Relaxed structures: Ca4GeSe5

In Ca4GeSe5, every Ca atom was replaced by Mg, Zn or Sr. Each began in the structure of Ca4GeSe5, and the atoms and the lattice relaxed within its symmetry.

Ca4GeSe5 (I4), relaxed in LDA (VASP):
{"group": "I4", "cell": {"a": 9.122, "c": 5.764}, "sites": [["Ca", "8c", 0.1, 0.2999, 0.9998], ["Ge", "2a", 0, 0, 0.4781], ["Se", "2a", 0, 0, 0.0217], ["Se", "8c", 0.0983, 0.2952, 0.4989]]}

Ca4GeSe5 (I4), relaxed in vdW-DF2 (VASP):
{"group": "I4", "cell": {"a": 9.571, "c": 6.054}, "sites": [["Ca", "8c", 0.1026, 0.3005, 0.0006], ["Ge", "2a", 0, 0, 0.4661], ["Se", "2a", 0, 0, 0.027], ["Se", "8c", 0.1005, 0.3006, 0.4998]]}

Ca4GeSe5 (I4), relaxed in HSEsol (our DFT code):
{"group": "I4", "cell": {"a": 9.238, "c": 5.852}, "sites": [["Ca", "8c", 0.1005, 0.3003, 0.9992], ["Ge", "2a", 0, 0, 0.4712], ["Se", "2a", 0, 0, 0.0342], ["Se", "8c", 0.0982, 0.2952, 0.498]]}

Mg4GeSe5 (I4/m), relaxed in vdW-DF2 (VASP) (doubtful: the cell's symmetry or starting geometry may have kept it from a lower structure):
{"group": "I4/m", "cell": {"a": 8.969, "c": 5.693}, "sites": [["Ge", "2a", 0, 0, 0], ["Mg", "8h", 0.1044, 0.3002, 0.5], ["Se", "2b", 0, 0, 0.5], ["Se", "8h", 0.1058, 0.309, 0]]}

Mg4GeSe5 (I4/m), relaxed in HSEsol (our DFT code) (doubtful: the cell's symmetry or starting geometry may have kept it from a lower structure):
{"group": "I4/m", "cell": {"a": 8.64, "c": 5.476}, "sites": [["Ge", "2a", 0, 0, 0], ["Mg", "8h", 0.103, 0.2998, 0.5], ["Se", "2b", 0, 0, 0.5], ["Se", "8h", 0.1017, 0.3043, 0]]}

Zn4GeSe5 (I4), unstable to distortion according to a learned potential, relaxed in PBEsol (our DFT code):
{"group": "I4", "cell": {"a": 8.118, "c": 6.074}, "sites": [["Ge", "2a", 0, 0, 0.476], ["Se", "2a", 0, 0, 0.0521], ["Se", "8c", 0.1069, 0.3126, 0.5444], ["Zn", "8c", 0.1078, 0.3002, 0.9473]]}

Zn4GeSe5 (I4), unstable to distortion according to a learned potential, relaxed in r2SCAN (our DFT code):
{"group": "I4", "cell": {"a": 8.194, "c": 6.139}, "sites": [["Ge", "2a", 0, 0, 0.4708], ["Se", "2a", 0, 0, 0.0542], ["Se", "8c", 0.1083, 0.3127, 0.546], ["Zn", "8c", 0.1072, 0.3009, 0.9464]]}

Zn4GeSe5 (I4), unstable to distortion according to a learned potential, relaxed in LDA (VASP):
{"group": "I4", "cell": {"a": 8.049, "c": 6.017}, "sites": [["Ge", "2a", 0, 0, 0.4761], ["Se", "2a", 0, 0, 0.0507], ["Se", "8c", 0.1068, 0.3126, 0.5442], ["Zn", "8c", 0.1078, 0.3004, 0.9477]]}

Zn4GeSe5 (I4), unstable to distortion according to a learned potential, relaxed in vdW-DF2 (VASP):
{"group": "I4", "cell": {"a": 8.607, "c": 6.465}, "sites": [["Ge", "2a", 0, 0, 0.4649], ["Se", "2a", 0, 0, 0.0532], ["Se", "8c", 0.1114, 0.3137, 0.5509], ["Zn", "8c", 0.1075, 0.2988, 0.9432]]}

Zn4GeSe5 (I4), unstable to distortion according to a learned potential, relaxed in HSEsol (our DFT code):
{"group": "I4", "cell": {"a": 8.124, "c": 6.074}, "sites": [["Ge", "2a", 0, 0, 0.4743], ["Se", "2a", 0, 0, 0.0556], ["Se", "8c", 0.108, 0.3129, 0.5447], ["Zn", "8c", 0.1075, 0.3008, 0.9465]]}

Sr4GeSe5 (I4), relaxed in PBEsol (our DFT code):
{"group": "I4", "cell": {"a": 9.64, "c": 6.15}, "sites": [["Ge", "2a", 0, 0, 0.4642], ["Se", "2a", 0, 0, 0.049], ["Se", "8c", 0.0962, 0.2897, 0.497], ["Sr", "8c", 0.0991, 0.2997, 0.9983]]}

Sr4GeSe5 (I4), relaxed in r2SCAN (our DFT code):
{"group": "I4", "cell": {"a": 9.774, "c": 6.234}, "sites": [["Ge", "2a", 0, 0, 0.4591], ["Se", "2a", 0, 0, 0.0557], ["Se", "8c", 0.0969, 0.2918, 0.4968], ["Sr", "8c", 0.1002, 0.3001, 0.9982]]}

Sr4GeSe5 (I4), relaxed in LDA (VASP):
{"group": "I4", "cell": {"a": 9.549, "c": 6.089}, "sites": [["Ge", "2a", 0, 0, 0.4659], ["Se", "2a", 0, 0, 0.0468], ["Se", "8c", 0.0964, 0.2896, 0.4972], ["Sr", "8c", 0.0987, 0.2997, 0.9983]]}

Sr4GeSe5 (I4), relaxed in vdW-DF2 (VASP):
{"group": "I4", "cell": {"a": 10.032, "c": 6.374}, "sites": [["Ge", "2a", 0, 0, 0.4558], ["Se", "2a", 0, 0, 0.0439], ["Se", "8c", 0.0984, 0.2957, 0.4989], ["Sr", "8c", 0.1016, 0.3003, 0.9998]]}

Sr4GeSe5 (I4), relaxed in HSEsol (our DFT code):
{"group": "I4", "cell": {"a": 9.651, "c": 6.158}, "sites": [["Ge", "2a", 0, 0, 0.4636], ["Se", "2a", 0, 0, 0.0551], ["Se", "8c", 0.0964, 0.2902, 0.4963], ["Sr", "8c", 0.0995, 0.2999, 0.9977]]}

Sr4GeSe5 (I4), held on the lattice of Ca4GeSe5, relaxed in HSE06 (our DFT code):
{"group": "I4", "cell": {"a": 9.338, "c": 5.92}, "sites": [["Ge", "2a", 0, 0, 0.4764], ["Se", "2a", 0, 0, 0.0466], ["Se", "8c", 0.0962, 0.2882, 0.4964], ["Sr", "8c", 0.0969, 0.2998, 0.9965]]}

Sr4GeSe5 (I4), held on the lattice of Ca4GeSe5, relaxed in PBEsol (our DFT code):
{"group": "I4", "cell": {"a": 9.219, "c": 5.831}, "sites": [["Ge", "2a", 0, 0, 0.4817], ["Se", "2a", 0, 0, 0.0348], ["Se", "8c", 0.0965, 0.2871, 0.4973], ["Sr", "8c", 0.0961, 0.3, 0.9973]]}

Sr4GeSe5 (I4), held on the lattice of Ca4GeSe5, relaxed in r2SCAN (our DFT code):
{"group": "I4", "cell": {"a": 9.331, "c": 5.915}, "sites": [["Ge", "2a", 0, 0, 0.4763], ["Se", "2a", 0, 0, 0.0459], ["Se", "8c", 0.0964, 0.2885, 0.4966], ["Sr", "8c", 0.0969, 0.2997, 0.9965]]}

Sr4GeSe5 (I4), held on the lattice of Ca4GeSe5, relaxed in LDA (VASP):
{"group": "I4", "cell": {"a": 9.122, "c": 5.765}, "sites": [["Ge", "2a", 0, 0, 0.4844], ["Se", "2a", 0, 0, 0.0307], ["Se", "8c", 0.0968, 0.2867, 0.4975], ["Sr", "8c", 0.0956, 0.3004, 0.9974]]}

Sr4GeSe5 (I4), held on the lattice of Ca4GeSe5, relaxed in vdW-DF2 (VASP):
{"group": "I4", "cell": {"a": 9.572, "c": 6.054}, "sites": [["Ge", "2a", 0, 0, 0.4727], ["Se", "2a", 0, 0, 0.0311], ["Se", "8c", 0.0973, 0.2923, 0.4989], ["Sr", "8c", 0.0986, 0.2997, 0.9988]]}

Sr4GeSe5 (I4), held on the lattice of Ca4GeSe5, relaxed in HSEsol (our DFT code):
{"group": "I4", "cell": {"a": 9.238, "c": 5.853}, "sites": [["Ge", "2a", 0, 0, 0.479], ["Se", "2a", 0, 0, 0.045], ["Se", "8c", 0.0964, 0.2876, 0.4963], ["Sr", "8c", 0.0964, 0.2999, 0.9963]]}
